Relaxed structures: Sc5GaN6

Shear strain was applied to Sc5GaN6 between [001] and [010]. The strain is the decrease of the right angle between them, in hundredths of a radian. Indices refer to the conventional cell of the ordered crystal (C2/m). On the cubic axes of the simpler crystal in which Sc and Ga aren't told apart, [001] is of the type <110> and [010] is of the type <110>. Only the atoms relaxed in the strained cells.

Sc5GaN6 (C2/m), +1.5% shear strain between [001] and [010], relaxed in PBE (VASP):
{"group": "P-1", "cell": {"a": 3.174, "b": 6.315, "c": 7.111, "alpha": 102.63, "beta": 102.7, "gamma": 90.86}, "sites": [["Ga", "1d", 0.5, 0, 0], ["N", "2i", 0.0044, 0.7556, 0.0001], ["N", "2i", 0.3331, 0.9165, 0.6662], ["N", "2i", 0.3345, 0.4175, 0.6691], ["Sc", "1e", 0.5, 0.5, 0], ["Sc", "2i", 0.1652, 0.3305, 0.3312], ["Sc", "2i", 0.1658, 0.835, 0.3309]]}

Sc5GaN6 (C2/m), +3% shear strain between [001] and [010], relaxed in PBE (VASP):
{"group": "P-1", "cell": {"a": 3.175, "b": 6.315, "c": 7.106, "alpha": 102.44, "beta": 102.52, "gamma": 91.72}, "sites": [["Ga", "1d", 0.5, 0, 0], ["N", "2i", 0.0085, 0.7555, 0.0001], ["N", "2i", 0.3331, 0.9164, 0.666], ["N", "2i", 0.3345, 0.4175, 0.6691], ["Sc", "1e", 0.5, 0.5, 0], ["Sc", "2i", 0.1649, 0.3306, 0.3313], ["Sc", "2i", 0.1661, 0.835, 0.331]]}

Sc5GaN6 (C2/m), +4.5% shear strain between [001] and [010], relaxed in PBE (VASP):
{"group": "P-1", "cell": {"a": 3.175, "b": 6.316, "c": 7.101, "alpha": 102.26, "beta": 102.33, "gamma": 92.58}, "sites": [["Ga", "1d", 0.5, 0, 0], ["N", "2i", 0.0127, 0.7554, 0.0001], ["N", "2i", 0.333, 0.9163, 0.6658], ["N", "2i", 0.3344, 0.4176, 0.6691], ["Sc", "1e", 0.5, 0.5, 0], ["Sc", "2i", 0.1645, 0.3306, 0.3313], ["Sc", "2i", 0.1665, 0.835, 0.331]]}
